Orthorhombic Mo2Sn3Pb from first principles

This crystal was built from MoSn2 (I4/mcm) by replacing 25% of the Sn by Pb in an ordered pattern.

Structure relaxed by r2SCAN in a DFT program. Relaxed separately: the hybrid HSE06, PBEsol and the machine-learned potential PET-OMat-S.

Computing times, on virtual CPUs of a shared AMD EPYC server
Method | k-points | One run
r2SCAN | 8×8×8 | 92 s on 1 CPU
PBEsol | 8×8×8 | 61 s on 1 CPU
r2SCAN+SOC | 8×8×8 | 93 s on 2 CPUs
HSE06 | 7×7×7 | 77 s on 6 CPUs
PET-OMat-S | n/a | under 1 s on 1 CPU
One run is the wall time to compute the 6-atom cell from scratch, at fixed geometry with those k-points, plus any analysis of its bands, orbitals and charges, which differs between methods.

HSE06 tends to make a metal's bands too wide and its moments too large, so a GGA is often nearer to measurement. The density of states is a broadened average over interpolated bands, and can be 20% or more from the value at the Fermi level itself.

The crystal is orthorhombic (Fmm2). Its primitive cell in POSCAR format:
Mo2Sn3Pb
1.0
-3.4406 3.4406 2.7207
3.4406 -3.4406 2.7207
3.4069 3.4069 -2.7207
Mo Pb Sn
2 1 3
Direct
0.7526 0.7526 0.0051
0.2526 0.2526 0.0051
0.1528 0.6528 0.8055
0.8412 0.3412 0.1825
0.6549 0.846 0.5009
0.346 0.1549 0.5009

Property | r2SCAN | HSE06 | PBEsol | PET-OMat-S
Formation energy (eV/atom) | 0.151 | 0.116 | 0.062 | 0.125
Volume per atom (Å³) | 21.26 | 20.90 | 20.79 | 21.62
Bulk modulus (GPa) | n/a | 129 | 124 | 104
Density of states within 0.4 eV of E_F (states/eV per atom) | 0.47 | 0.31 | 0.52 | n/a
Shear modulus (GPa) | n/a | 90 | 79 | 66
Debye temperature from elasticity (K) | n/a | 359 | 336 | 311

It has no band gap in r2SCAN, and the states at the Fermi level are mainly Mo d. It has none in HSE06 either.

At 0 K, r2SCAN finds no imaginary vibration at the zone centre. In r2SCAN it is unstable against its elements.